Relaxed structures: W3VS8

In W3VS8, every V atom was replaced by Zr or Re. Each began in the structure of W3VS8, and the atoms and the lattice relaxed within its symmetry.

W3VS8 (P-6m2), spin-polarized, relaxed in r2SCAN+D3(BJ) (VASP):
{"group": "P-6m2", "cell": {"a": 3.169, "c": 24.58}, "sites": [["S", "2g", 0, 0, 0.1882], ["S", "2g", 0, 0, 0.3152], ["S", "2i", "2/3", "1/3", 0.0635], ["S", "2i", "2/3", "1/3", 0.4399], ["V", "1b", 0, 0, 0.5], ["W", "1a", 0, 0, 0], ["W", "2i", "2/3", "1/3", 0.2517]]}

W3VS8 (P-6m2), spin-polarized, relaxed in BEEF-vdW (VASP):
{"group": "P-6m2", "cell": {"a": 3.192, "c": 26.391}, "sites": [["S", "2g", 0, 0, 0.1923], ["S", "2g", 0, 0, 0.3115], ["S", "2i", "2/3", "1/3", 0.0596], ["S", "2i", "2/3", "1/3", 0.4436], ["V", "1b", 0, 0, 0.5], ["W", "1a", 0, 0, 0], ["W", "2i", "2/3", "1/3", 0.2519]]}

W3VS8 (P-6m2), spin-polarized, relaxed in LDA (SIESTA) (doubtful):
{"group": "P-6m2", "cell": {"a": 3.127, "c": 23.574}, "sites": [["S", "2g", 0, 0, 0.1861], ["S", "2g", 0, 0, 0.3193], ["S", "2i", "2/3", "1/3", 0.0666], ["S", "2i", "2/3", "1/3", 0.4376], ["V", "1b", 0, 0, 0.5], ["W", "1a", 0, 0, 0], ["W", "2i", "2/3", "1/3", 0.2527]]}

W3ZrS8 (P-6m2), relaxed in r2SCAN+D3(BJ) (VASP) (doubtful):
{"group": "P-6m2", "cell": {"a": 3.257, "c": 24.699}, "sites": [["S", "2g", 0, 0, 0.186], ["S", "2g", 0, 0, 0.3099], ["S", "2i", "2/3", "1/3", 0.062], ["S", "2i", "2/3", "1/3", 0.4332], ["W", "1a", 0, 0, 0], ["W", "2i", "2/3", "1/3", 0.2479], ["Zr", "1b", 0, 0, 0.5]]}

W3ZrS8 (P-6m2), relaxed in rev-vdW-DF2 (VASP):
{"group": "P-6m2", "cell": {"a": 3.256, "c": 24.669}, "sites": [["S", "2g", 0, 0, 0.1854], ["S", "2g", 0, 0, 0.3108], ["S", "2i", "2/3", "1/3", 0.0627], ["S", "2i", "2/3", "1/3", 0.4325], ["W", "1a", 0, 0, 0], ["W", "2i", "2/3", "1/3", 0.2481], ["Zr", "1b", 0, 0, 0.5]]}

W3ZrS8 (P-6m2), relaxed in BEEF-vdW (VASP):
{"group": "P-6m2", "cell": {"a": 3.281, "c": 26.427}, "sites": [["S", "2g", 0, 0, 0.19], ["S", "2g", 0, 0, 0.3068], ["S", "2i", "2/3", "1/3", 0.0584], ["S", "2i", "2/3", "1/3", 0.4372], ["W", "1a", 0, 0, 0], ["W", "2i", "2/3", "1/3", 0.2484], ["Zr", "1b", 0, 0, 0.5]]}

W3ZrS8 (P-6m2), relaxed in LDA (SIESTA):
{"group": "P-6m2", "cell": {"a": 3.214, "c": 23.794}, "sites": [["S", "2g", 0, 0, 0.1832], ["S", "2g", 0, 0, 0.3125], ["S", "2i", "2/3", "1/3", 0.0647], ["S", "2i", "2/3", "1/3", 0.4303], ["W", "1a", 0, 0, 0], ["W", "2i", "2/3", "1/3", 0.2478], ["Zr", "1b", 0, 0, 0.5]]}

W3ZrS8 (P-6m2), held on the lattice of W3VS8, relaxed in r2SCAN+D3(BJ) (VASP):
{"group": "P-6m2", "cell": {"a": 3.169, "c": 24.576}, "sites": [["S", "2g", 0, 0, 0.1847], ["S", "2g", 0, 0, 0.3115], ["S", "2i", "2/3", "1/3", 0.0634], ["S", "2i", "2/3", "1/3", 0.4318], ["W", "1a", 0, 0, 0], ["W", "2i", "2/3", "1/3", 0.2481], ["Zr", "1b", 0, 0, 0.5]]}

W3ZrS8 (P-6m2), held on the lattice of W3VS8, relaxed in rev-vdW-DF2 (VASP):
{"group": "P-6m2", "cell": {"a": 3.168, "c": 24.483}, "sites": [["S", "2g", 0, 0, 0.1838], ["S", "2g", 0, 0, 0.3125], ["S", "2i", "2/3", "1/3", 0.0643], ["S", "2i", "2/3", "1/3", 0.4308], ["W", "1a", 0, 0, 0], ["W", "2i", "2/3", "1/3", 0.2481], ["Zr", "1b", 0, 0, 0.5]]}

W3ZrS8 (P-6m2), held on the lattice of W3VS8, relaxed in BEEF-vdW (VASP):
{"group": "P-6m2", "cell": {"a": 3.192, "c": 26.39}, "sites": [["S", "2g", 0, 0, 0.1888], ["S", "2g", 0, 0, 0.308], ["S", "2i", "2/3", "1/3", 0.0596], ["S", "2i", "2/3", "1/3", 0.436], ["W", "1a", 0, 0, 0], ["W", "2i", "2/3", "1/3", 0.2484], ["Zr", "1b", 0, 0, 0.5]]}

W3ZrS8 (P-6m2), held on the lattice of W3VS8, relaxed in LDA (SIESTA):
{"group": "P-6m2", "cell": {"a": 3.127, "c": 23.582}, "sites": [["S", "2g", 0, 0, 0.1812], ["S", "2g", 0, 0, 0.314], ["S", "2i", "2/3", "1/3", 0.0664], ["S", "2i", "2/3", "1/3", 0.4283], ["W", "1a", 0, 0, 0], ["W", "2i", "2/3", "1/3", 0.2476], ["Zr", "1b", 0, 0, 0.5]]}
